Monoclinic PtAs2 from first principles

The starting structure is that of Bi2Pd (C2/m), with Bi replaced by As and Pd replaced by Pt.

How was it computed?
Structure relaxed by PBEsol in the program GPAW.

Computing times, on virtual CPUs of a shared server
Method | k-points | One run
PBEsol (GPAW) | 12×12×7 | 2.6 min on 8 CPUs
One run is the wall time to compute the 6-atom cell from scratch, at fixed geometry with those k-points, plus any analysis of its bands, orbitals and charges, which differs between methods.

The density of states is a broadened average over interpolated bands, and can be 20% or more from the value at the Fermi level itself.

Where are the atoms?
data_PtAs2
_symmetry_space_group_name_H-M 'C2/m'
_symmetry_Int_Tables_number 12
_cell_length_a 10.91
_cell_length_b 3.613
_cell_length_c 5.702
_cell_angle_alpha 90
_cell_angle_beta 104.3
_cell_angle_gamma 90
loop_
_atom_site_label
_atom_site_fract_x
_atom_site_fract_y
_atom_site_fract_z
As1 0.144 0 0.3534
As2 0.4371 0 0.172
Pt1 0.7695 0 0.2001

What does the calculation predict?
Method | Formation energy (eV/atom) | Volume per atom (Å³) | Density of states at E_F (states/eV per atom)
PBEsol | −0.153 | 18.15 | 0.35

It has no band gap in PBEsol, and the states at the Fermi level are mainly Pt d and As p. The machine-learned potential PET-MAD-S 1.6 has no result, as it relaxes the parent to another structure.

What has been measured?
A sample of this composition has been made, with a cell that fits Pa-3 (Wang et al., 2024).